Relaxed structures: BaZnO2

In BaZnO2, every Zn atom was replaced by Ca, Co or Cd. Each began in the structure of BaZnO2, and the atoms and the lattice relaxed within its symmetry.

BaZnO2 (P4/nmm), relaxed in PBEsol+D3(BJ) (GPAW):
{"group": "P4/nmm", "origin": 2, "cell": {"a": 3.904, "c": 7.634}, "sites": [["Ba", "2c", 0.25, 0.25, 0.6855], ["O", "2a", 0.25, 0.75, 0], ["O", "2c", 0.25, 0.25, 0.3485], ["Zn", "2c", 0.25, 0.25, 0.0917]]}

BaZnO2 (P4/nmm), relaxed in LDA (SIESTA):
{"group": "P4/nmm", "origin": 2, "cell": {"a": 3.885, "c": 7.627}, "sites": [["Ba", "2c", 0.25, 0.25, 0.6852], ["O", "2a", 0.25, 0.75, 0], ["O", "2c", 0.25, 0.25, 0.3475], ["Zn", "2c", 0.25, 0.25, 0.0906]]}

BaCaO2 (P4/nmm), unstable to distortion according to a learned potential, relaxed in PBEsol (VASP):
{"group": "P4/nmm", "origin": 2, "cell": {"a": 4.216, "c": 8.191}, "sites": [["Ba", "2c", 0.25, 0.25, 0.6637], ["Ca", "2c", 0.25, 0.25, 0.0908], ["O", "2a", 0.25, 0.75, 0], ["O", "2c", 0.25, 0.25, 0.3691]]}

BaCoO2 (P4/nmm), spin-polarized, not the ground state, unstable to distortion according to a learned potential, relaxed in PBEsol (VASP):
{"group": "P4/nmm", "origin": 2, "cell": {"a": 3.851, "c": 7.698}, "sites": [["Ba", "2c", 0.25, 0.25, 0.6845], ["Co", "2c", 0.25, 0.25, 0.0893], ["O", "2a", 0.25, 0.75, 0], ["O", "2c", 0.25, 0.25, 0.3424]]}

BaCdO2 (P4/nmm), unstable to distortion according to a learned potential, relaxed in PBEsol (VASP):
{"group": "P4/nmm", "origin": 2, "cell": {"a": 4.169, "c": 8.069}, "sites": [["Ba", "2c", 0.25, 0.25, 0.6733], ["Cd", "2c", 0.25, 0.25, 0.1001], ["O", "2a", 0.25, 0.75, 0], ["O", "2c", 0.25, 0.25, 0.3715]]}

BaCdO2 (P4/nmm), unstable to distortion according to a learned potential, relaxed in PBEsol+D3(BJ) (GPAW):
{"group": "P4/nmm", "origin": 2, "cell": {"a": 4.115, "c": 8.037}, "sites": [["Ba", "2c", 0.25, 0.25, 0.6761], ["Cd", "2c", 0.25, 0.25, 0.1007], ["O", "2a", 0.25, 0.75, 0], ["O", "2c", 0.25, 0.25, 0.3696]]}

BaCdO2 (P4/nmm), unstable to distortion according to a learned potential, relaxed in LDA (SIESTA):
{"group": "P4/nmm", "origin": 2, "cell": {"a": 4.111, "c": 8.034}, "sites": [["Ba", "2c", 0.25, 0.25, 0.6755], ["Cd", "2c", 0.25, 0.25, 0.1004], ["O", "2a", 0.25, 0.75, 0], ["O", "2c", 0.25, 0.25, 0.3695]]}

BaCdO2 (P4/nmm), held on the lattice of BaZnO2, relaxed in r2SCAN (VASP):
{"group": "P4/nmm", "origin": 2, "cell": {"a": 3.955, "c": 7.743}, "sites": [["Ba", "2c", 0.25, 0.25, 0.6822], ["Cd", "2c", 0.25, 0.25, 0.1086], ["O", "2a", 0.25, 0.75, 0], ["O", "2c", 0.25, 0.25, 0.379]]}

BaCdO2 (P4/nmm), held on the lattice of BaZnO2, relaxed in PBEsol (VASP):
{"group": "P4/nmm", "origin": 2, "cell": {"a": 3.931, "c": 7.675}, "sites": [["Ba", "2c", 0.25, 0.25, 0.6832], ["Cd", "2c", 0.25, 0.25, 0.1105], ["O", "2a", 0.25, 0.75, 0], ["O", "2c", 0.25, 0.25, 0.3812]]}
